Relaxed structures: PtPdSi

Biaxial strain was applied to PtPdSi in the (0001) plane. Positive strain is tensile. Indices refer to the conventional cell of the ordered crystal (P-62m). The atoms and the rest of the lattice relaxed, so that the only stress is the imposed one.

PtPdSi (P-62m), -0.5% biaxial strain in the (0001) plane, relaxed in PBE:
{"group": "P-62m", "cell": {"a": 6.428, "c": 3.691}, "sites": [["Pd", "3g", 0, 0.6058, 0.5], ["Pt", "3f", 0, 0.2668, 0], ["Si", "1b", 0, 0, 0.5], ["Si", "2c", "1/3", "2/3", 0]]}

PtPdSi (P-62m), -1% biaxial strain in the (0001) plane, relaxed in PBE:
{"group": "P-62m", "cell": {"a": 6.396, "c": 3.718}, "sites": [["Pd", "3g", 0, 0.6051, 0.5], ["Pt", "3f", 0, 0.2661, 0], ["Si", "1b", 0, 0, 0.5], ["Si", "2c", "1/3", "2/3", 0]]}

PtPdSi (P-62m), -1.5% biaxial strain in the (0001) plane, relaxed in PBE:
{"group": "P-62m", "cell": {"a": 6.364, "c": 3.745}, "sites": [["Pd", "3g", 0, 0.6044, 0.5], ["Pt", "3f", 0, 0.2654, 0], ["Si", "1b", 0, 0, 0.5], ["Si", "2c", "1/3", "2/3", 0]]}

PtPdSi (P-62m), -1.5% biaxial strain in the (0001) plane, other dimensions held, relaxed in PBE:
{"group": "P-62m", "cell": {"a": 6.364, "c": 3.662}, "sites": [["Pd", "3g", 0, 0.6043, 0.5], ["Pt", "3f", 0, 0.2657, 0], ["Si", "1b", 0, 0, 0.5], ["Si", "2c", "1/3", "2/3", 0]]}
